Relaxed structures: PdTaF6

In PdTaF6, every Pd atom was replaced by Ni or Pt. Each began in the structure of PdTaF6, and the atoms and the lattice relaxed within its symmetry.

PdTaF6 (Fm-3m), unstable to distortion according to a learned potential, relaxed in LDA (our DFT code):
{"group": "Fm-3m", "cell": {"a": 8.366}, "sites": [["F", "24e", 0, 0, 0.2732], ["Pd", "4a", 0, 0, 0], ["Ta", "4b", 0, 0, 0.5]]}

PdTaF6 (Fm-3m), unstable to distortion according to a learned potential, relaxed in r2SCAN+rVV10 (our DFT code):
{"group": "Fm-3m", "cell": {"a": 8.535}, "sites": [["F", "24e", 0, 0, 0.2767], ["Pd", "4a", 0, 0, 0], ["Ta", "4b", 0, 0, 0.5]]}

NiTaF6 (Fm-3m), spin-polarized, unstable to distortion according to a learned potential, relaxed in PBEsol (GPAW) (doubtful):
{"group": "Fm-3m", "cell": {"a": 8.064}, "sites": [["F", "24e", 0, 0, 0.2609], ["Ni", "4a", 0, 0, 0], ["Ta", "4b", 0, 0, 0.5]]}

NiTaF6 (Fm-3m), spin-polarized, unstable to distortion according to a learned potential, relaxed in LDA (our DFT code) (doubtful):
{"group": "Fm-3m", "cell": {"a": 7.921}, "sites": [["F", "24e", 0, 0, 0.259], ["Ni", "4a", 0, 0, 0], ["Ta", "4b", 0, 0, 0.5]]}

NiTaF6 (Fm-3m), spin-polarized, unstable to distortion according to a learned potential, relaxed in r2SCAN+rVV10 (our DFT code):
{"group": "Fm-3m", "cell": {"a": 7.979}, "sites": [["F", "24e", 0, 0, 0.2561], ["Ni", "4a", 0, 0, 0], ["Ta", "4b", 0, 0, 0.5]]}

PtTaF6 (Fm-3m), unstable to distortion according to a learned potential, relaxed in PBEsol (GPAW):
{"group": "Fm-3m", "cell": {"a": 8.586}, "sites": [["F", "24e", 0, 0, 0.2767], ["Pt", "4a", 0, 0, 0], ["Ta", "4b", 0, 0, 0.5]]}

PtTaF6 (Fm-3m), unstable to distortion according to a learned potential, relaxed in LDA (our DFT code):
{"group": "Fm-3m", "cell": {"a": 8.438}, "sites": [["F", "24e", 0, 0, 0.2748], ["Pt", "4a", 0, 0, 0], ["Ta", "4b", 0, 0, 0.5]]}

PtTaF6 (Fm-3m), unstable to distortion according to a learned potential, relaxed in r2SCAN+rVV10 (our DFT code):
{"group": "Fm-3m", "cell": {"a": 8.609}, "sites": [["F", "24e", 0, 0, 0.2784], ["Pt", "4a", 0, 0, 0], ["Ta", "4b", 0, 0, 0.5]]}

NiTaF6 (Fm-3m), held on the lattice of PdTaF6, spin-polarized, relaxed in r2SCAN (our DFT code):
{"group": "Fm-3m", "cell": {"a": 8.581}, "sites": [["F", "24e", 0, 0, 0.2748], ["Ni", "4a", 0, 0, 0], ["Ta", "4b", 0, 0, 0.5]]}

NiTaF6 (Fm-3m), held on the lattice of PdTaF6, spin-polarized, relaxed in PBEsol (GPAW):
{"group": "Fm-3m", "cell": {"a": 8.543}, "sites": [["F", "24e", 0, 0, 0.2735], ["Ni", "4a", 0, 0, 0], ["Ta", "4b", 0, 0, 0.5]]}

NiTaF6 (Fm-3m), held on the lattice of PdTaF6, spin-polarized, relaxed in LDA (our DFT code):
{"group": "Fm-3m", "cell": {"a": 8.366}, "sites": [["F", "24e", 0, 0, 0.2703], ["Ni", "4a", 0, 0, 0], ["Ta", "4b", 0, 0, 0.5]]}

NiTaF6 (Fm-3m), held on the lattice of PdTaF6, spin-polarized, relaxed in r2SCAN+rVV10 (our DFT code):
{"group": "Fm-3m", "cell": {"a": 8.535}, "sites": [["F", "24e", 0, 0, 0.2733], ["Ni", "4a", 0, 0, 0], ["Ta", "4b", 0, 0, 0.5]]}
